Relaxed structures: GaP

In GaP, a fraction x of the P atoms was replaced by N. Every composition used one cell of 8 atoms with 4 of these sites, and the atoms and the lattice relaxed.

Ga4P3N (P-43m), relaxed in PBEsol (VASP):
{"group": "P-43m", "cell": {"a": 5.203}, "sites": [["Ga", "4e", 0.2726, 0.2726, 0.7274], ["N", "1b", 0.5, 0.5, 0.5], ["P", "3d", 0, 0, 0.5]]}

Ga2PN (P-4m2), relaxed in PBEsol (VASP):
{"group": "P-4m2", "cell": {"a": 3.523, "c": 4.954}, "sites": [["Ga", "2g", 0, 0.5, 0.2069], ["N", "1b", 0.5, 0.5, 0], ["P", "1d", 0, 0, 0.5]]}

Ga4PN3 (P-43m), relaxed in PBEsol (VASP):
{"group": "P-43m", "cell": {"a": 4.742}, "sites": [["Ga", "4e", 0.2695, 0.2695, 0.2695], ["N", "3c", 0, 0.5, 0.5], ["P", "1a", 0, 0, 0]]}
